Relaxed structures: Y3CuO

In Y3CuO, every Cu atom was replaced by Mn, Co or Ag. Each began in the structure of Y3CuO, and the atoms and the lattice relaxed within its symmetry.

Y3MnO (P4/mbm), spin-polarized, unstable to distortion according to a learned potential, relaxed in PBEsol:
{"group": "P4/mbm", "cell": {"a": 6.49, "c": 4.773}, "sites": [["Mn", "2d", 0, 0.5, 0], ["O", "2b", 0, 0, 0.5], ["Y", "2a", 0, 0, 0], ["Y", "4h", 0.1922, 0.6922, 0.5]]}

Y3CoO (P4/mbm), unstable to distortion according to a learned potential, relaxed in PBEsol:
{"group": "P4/mbm", "cell": {"a": 6.417, "c": 4.615}, "sites": [["Co", "2d", 0, 0.5, 0], ["O", "2b", 0, 0, 0.5], ["Y", "2a", 0, 0, 0], ["Y", "4h", 0.1775, 0.6775, 0.5]]}

Y3AgO (P4/mbm), unstable to distortion according to a learned potential, relaxed in PBEsol:
{"group": "P4/mbm", "cell": {"a": 6.531, "c": 4.821}, "sites": [["Ag", "2d", 0, 0.5, 0], ["O", "2b", 0, 0, 0.5], ["Y", "2a", 0, 0, 0], ["Y", "4h", 0.1974, 0.6974, 0.5]]}

Y3AgO (P4/mbm), held on the lattice of Y3CuO, relaxed in r2SCAN:
{"group": "P4/mbm", "cell": {"a": 6.514, "c": 4.802}, "sites": [["Ag", "2d", 0, 0.5, 0], ["O", "2b", 0, 0, 0.5], ["Y", "2a", 0, 0, 0], ["Y", "4h", 0.1982, 0.6982, 0.5]]}

Y3AgO (P4/mbm), held on the lattice of Y3CuO, relaxed in PBEsol:
{"group": "P4/mbm", "cell": {"a": 6.434, "c": 4.761}, "sites": [["Ag", "2d", 0, 0.5, 0], ["O", "2b", 0, 0, 0.5], ["Y", "2a", 0, 0, 0], ["Y", "4h", 0.1975, 0.6975, 0.5]]}
